Relaxed structures: HgMg3Te4

In HgMg3Te4, a fraction x of the Te atoms was replaced by Se. Every composition used one cell of 8 atoms with 4 of these sites, and the atoms and the lattice relaxed.

HgMg3Te4 (Amm2), relaxed in LDA (our DFT code):
{"group": "Amm2", "cell": {"a": 4.536, "b": 9.031, "c": 12.703}, "sites": [["Hg", "2b", 0.5, 0, 0.2507], ["Mg", "2b", 0.5, 0, 0.7503], ["Mg", "4d", 0, 0.2468, 0.0002], ["Te", "2a", 0, 0, 0.3785], ["Te", "2a", 0, 0, 0.8735], ["Te", "4e", 0.5, 0.2477, 0.6233]]}

HgMg3Te4 (Amm2), relaxed in TM (VASP):
{"group": "Amm2", "cell": {"a": 4.579, "b": 9.121, "c": 12.835}, "sites": [["Hg", "2b", 0.5, 0, 0.2503], ["Mg", "2b", 0.5, 0, 0.7505], ["Mg", "4d", 0, 0.2469, 0.0002], ["Te", "2a", 0, 0, 0.3794], ["Te", "2a", 0, 0, 0.8738], ["Te", "4e", 0.5, 0.2464, 0.6228]]}

HgMg3Te3Se (Pm), relaxed in PBEsol (VASP):
{"group": "Pm", "cell": {"a": 7.733, "b": 4.504, "c": 7.746, "beta": 109.21}, "sites": [["Hg", "1b", 0.2469, 0.5, 0.749], ["Mg", "1a", 0.2371, 0, 0.2433], ["Mg", "1a", 0.7665, 0, 0.7374], ["Mg", "1b", 0.7586, 0.5, 0.2723], ["Se", "1b", 0.8718, 0.5, 0.627], ["Te", "1a", 0.3812, 0, 0.6194], ["Te", "1a", 0.8618, 0, 0.1194], ["Te", "1b", 0.3762, 0.5, 0.1323]]}

HgMg3Te3Se (Pm), relaxed in LDA (our DFT code):
{"group": "Pm", "cell": {"a": 7.636, "b": 4.455, "c": 7.654, "beta": 109.19}, "sites": [["Hg", "1b", 0.2456, 0.5, 0.7482], ["Mg", "1a", 0.2377, 0, 0.2434], ["Mg", "1a", 0.7669, 0, 0.7381], ["Mg", "1b", 0.7585, 0.5, 0.272], ["Se", "1b", 0.8721, 0.5, 0.6272], ["Te", "1a", 0.3812, 0, 0.6198], ["Te", "1a", 0.8619, 0, 0.1197], ["Te", "1b", 0.376, 0.5, 0.1317]]}

HgMg3Te3Se (Pm), relaxed in TM (VASP):
{"group": "Pm", "cell": {"a": 7.727, "b": 4.492, "c": 7.732, "beta": 109.2}, "sites": [["Hg", "1b", 0.2468, 0.5, 0.7498], ["Mg", "1a", 0.2369, 0, 0.2433], ["Mg", "1a", 0.7665, 0, 0.7372], ["Mg", "1b", 0.7588, 0.5, 0.2721], ["Se", "1b", 0.8695, 0.5, 0.626], ["Te", "1a", 0.3822, 0, 0.6187], ["Te", "1a", 0.8622, 0, 0.1191], ["Te", "1b", 0.377, 0.5, 0.1338]]}

HgMg3Te2Se2 (Amm2), relaxed in r2SCAN (our DFT code):
{"group": "Amm2", "cell": {"a": 4.44, "b": 8.844, "c": 12.414}, "sites": [["Hg", "2b", 0.5, 0, 0.2536], ["Mg", "2b", 0.5, 0, 0.7652], ["Mg", "4d", 0, 0.2498, 0.9889], ["Se", "2a", 0, 0, 0.3807], ["Se", "2a", 0, 0, 0.8768], ["Te", "4e", 0.5, 0.2419, 0.6229]]}

HgMg3Te2Se2 (Amm2), relaxed in LDA (our DFT code):
{"group": "Amm2", "cell": {"a": 4.372, "b": 8.719, "c": 12.189}, "sites": [["Hg", "2b", 0.5, 0, 0.2543], ["Mg", "2b", 0.5, 0, 0.7653], ["Mg", "4d", 0, 0.2497, 0.9888], ["Se", "2a", 0, 0, 0.3792], ["Se", "2a", 0, 0, 0.8768], ["Te", "4e", 0.5, 0.2425, 0.6233]]}

HgMg3Te2Se2 (Amm2), relaxed in TM (VASP):
{"group": "Amm2", "cell": {"a": 4.42, "b": 8.801, "c": 12.31}, "sites": [["Hg", "2b", 0.5, 0, 0.2534], ["Mg", "2b", 0.5, 0, 0.7657], ["Mg", "4d", 0, 0.2496, 0.9888], ["Se", "2a", 0, 0, 0.3809], ["Se", "2a", 0, 0, 0.8768], ["Te", "4e", 0.5, 0.2415, 0.6228]]}

HgMg3TeSe3 (Amm2), relaxed in PBEsol (VASP):
{"group": "Amm2", "cell": {"a": 4.349, "b": 8.661, "c": 12.037}, "sites": [["Hg", "2b", 0.5, 0, 0.2426], ["Mg", "2b", 0.5, 0, 0.7497], ["Mg", "4d", 0, 0.2319, 0.0062], ["Se", "2a", 0, 0, 0.8714], ["Se", "4e", 0.5, 0.2427, 0.6203], ["Te", "2a", 0, 0, 0.3833]]}

HgMg3TeSe3 (Amm2), relaxed in LDA (our DFT code):
{"group": "Amm2", "cell": {"a": 4.303, "b": 8.558, "c": 11.893}, "sites": [["Hg", "2b", 0.5, 0, 0.2423], ["Mg", "2b", 0.5, 0, 0.7499], ["Mg", "4d", 0, 0.2319, 0.0063], ["Se", "2a", 0, 0, 0.8713], ["Se", "4e", 0.5, 0.2428, 0.6204], ["Te", "2a", 0, 0, 0.3832]]}

HgMg3TeSe3 (Amm2), relaxed in TM (VASP):
{"group": "Amm2", "cell": {"a": 4.332, "b": 8.657, "c": 12.016}, "sites": [["Hg", "2b", 0.5, 0, 0.2406], ["Mg", "2b", 0.5, 0, 0.751], ["Mg", "4d", 0, 0.2329, 0.0062], ["Se", "2a", 0, 0, 0.8728], ["Se", "4e", 0.5, 0.24, 0.62], ["Te", "2a", 0, 0, 0.383]]}

HgMg3Se4 (Amm2), relaxed in r2SCAN (our DFT code):
{"group": "Amm2", "cell": {"a": 4.262, "b": 8.495, "c": 11.955}, "sites": [["Hg", "2b", 0.5, 0, 0.2491], ["Mg", "2b", 0.5, 0, 0.7513], ["Mg", "4d", 0, 0.2464, 0.0003], ["Se", "2a", 0, 0, 0.383], ["Se", "2a", 0, 0, 0.8743], ["Se", "4e", 0.5, 0.2423, 0.6209]]}

HgMg3Se4 (Amm2), relaxed in PBEsol (VASP):
{"group": "Amm2", "cell": {"a": 4.257, "b": 8.47, "c": 11.899}, "sites": [["Hg", "2b", 0.5, 0, 0.2497], ["Mg", "2b", 0.5, 0, 0.7511], ["Mg", "4d", 0, 0.2461, 0.0003], ["Se", "2a", 0, 0, 0.3824], ["Se", "2a", 0, 0, 0.8738], ["Se", "4e", 0.5, 0.2433, 0.6212]]}

HgMg3Se4 (Amm2), relaxed in LDA (our DFT code):
{"group": "Amm2", "cell": {"a": 4.21, "b": 8.371, "c": 11.753}, "sites": [["Hg", "2b", 0.5, 0, 0.2497], ["Mg", "2b", 0.5, 0, 0.7511], ["Mg", "4d", 0, 0.246, 0.0004], ["Se", "2a", 0, 0, 0.3822], ["Se", "2a", 0, 0, 0.8737], ["Se", "4e", 0.5, 0.2435, 0.6213]]}

HgMg3Se4 (Amm2), relaxed in TM (VASP):
{"group": "Amm2", "cell": {"a": 4.245, "b": 8.459, "c": 11.887}, "sites": [["Hg", "2b", 0.5, 0, 0.2487], ["Mg", "2b", 0.5, 0, 0.7515], ["Mg", "4d", 0, 0.2462, 0.0003], ["Se", "2a", 0, 0, 0.3837], ["Se", "2a", 0, 0, 0.8742], ["Se", "4e", 0.5, 0.2416, 0.6207]]}
